Relaxed structures: Ti6BSi2

Biaxial strain was applied to Ti6BSi2 in the (0001) plane. Positive strain is tensile. The atoms and the rest of the lattice relaxed, so that the only stress is the imposed one.

Ti6BSi2 (P-62m), -0.8% biaxial strain in the (0001) plane, relaxed in PBEsol:
{"group": "P-62m", "cell": {"a": 6.673, "c": 3.301}, "sites": [["B", "1a", 0, 0, 0], ["Si", "2d", "1/3", "2/3", 0.5], ["Ti", "3f", 0, 0.6008, 0], ["Ti", "3g", 0, 0.2387, 0.5]]}

Ti6BSi2 (P-62m), +0.8% biaxial strain in the (0001) plane, relaxed in PBEsol:
{"group": "P-62m", "cell": {"a": 6.781, "c": 3.257}, "sites": [["B", "1a", 0, 0, 0], ["Si", "2d", "1/3", "2/3", 0.5], ["Ti", "3f", 0, 0.6012, 0], ["Ti", "3g", 0, 0.2391, 0.5]]}

Ti6BSi2 (P-62m), +1.6% biaxial strain in the (0001) plane, relaxed in PBEsol:
{"group": "P-62m", "cell": {"a": 6.835, "c": 3.237}, "sites": [["B", "1a", 0, 0, 0], ["Si", "2d", "1/3", "2/3", 0.5], ["Ti", "3f", 0, 0.6013, 0], ["Ti", "3g", 0, 0.2392, 0.5]]}

Ti6BSi2 (P-62m), +1.6% biaxial strain in the (0001) plane, other dimensions held, relaxed in PBEsol:
{"group": "P-62m", "cell": {"a": 6.835, "c": 3.279}, "sites": [["B", "1a", 0, 0, 0], ["Si", "2d", "1/3", "2/3", 0.5], ["Ti", "3f", 0, 0.6013, 0], ["Ti", "3g", 0, 0.2385, 0.5]]}
